Tetragonal Nb3Al5 from first principles

The starting structure is that of Ti3Al5 (P4/mmm), with Ti replaced by Nb.

Method
The DFT code relaxed the cell in PBEsol, with the DFT code's soft PAW datasets, plane waves to 420 eV, Gaussian smearing of 0.1 eV. A copy was also relaxed with the machine-learned potential PET-OMat-S and r2SCAN.

Computing times, on virtual CPUs of a shared Intel Xeon (Granite Rapids) server
Method | k-points | Work | Runs | Total CPU time
PBEsol | 9×9×4 | 4 cells of 8 atoms, relaxed, some with phonons, elastic constants and resistivity | 102 | 25 h
r2SCAN | 9×9×4 | 4 cells of 8 atoms, relaxed, some with phonons and elastic constants | 60 | 58 min
PET-OMat-S | n/a | 4 cells of 8 atoms, relaxed, some with phonons and elastic constants | 79 | 0.9 min
This crystal was computed as one of a series. A total includes any relaxation, mostly from another method's geometry, and further runs for band edges, spin states, other properties or references, whose cells and meshes can differ.

The resistivity is only the part that phonons cause in a perfect, ordered crystal, by the Boltzmann equation with harmonic phonons and no thermal expansion. In tests, half of 39 compounds measured 1.2 to 2 times PBEsol's, in part from their defects. A third measured more, carbides often several times as much, and a few somewhat less. The mean over directions is the inverse of the mean conductivity, and is near a polycrystal's value.

Structure
data_Nb3Al5
_symmetry_space_group_name_H-M 'P4/mmm'
_symmetry_Int_Tables_number 123
_cell_length_a 3.934
_cell_length_b 3.934
_cell_length_c 8.303
_cell_angle_alpha 90
_cell_angle_beta 90
_cell_angle_gamma 90
loop_
_atom_site_label
_atom_site_fract_x
_atom_site_fract_y
_atom_site_fract_z
Al1 0 0.5 0.2504
Al2 0 0 0
Nb1 0 0 0.5
Nb2 0.5 0.5 0
Nb3 0.5 0.5 0.5

Properties
Property | Method and value
Formation energy (eV/atom) | PBEsol gives −0.319, PET-OMat-S gives −0.303, r2SCAN gives −0.378
Volume per atom (Å³) | PBEsol gives 16.07, PET-OMat-S gives 16.59, r2SCAN gives 16.26
Resistivity from phonons at 300 K (mean over directions), in μΩ cm | PBEsol gives 47.2
Bulk modulus (GPa) | PBEsol gives 141, PET-OMat-S gives 136, r2SCAN gives 143

It has no band gap in PBEsol, and the states at the Fermi level are mainly Nb d and Al p.

Stability
At 0 K, PBEsol finds no imaginary vibration in a supercell of 144 atoms.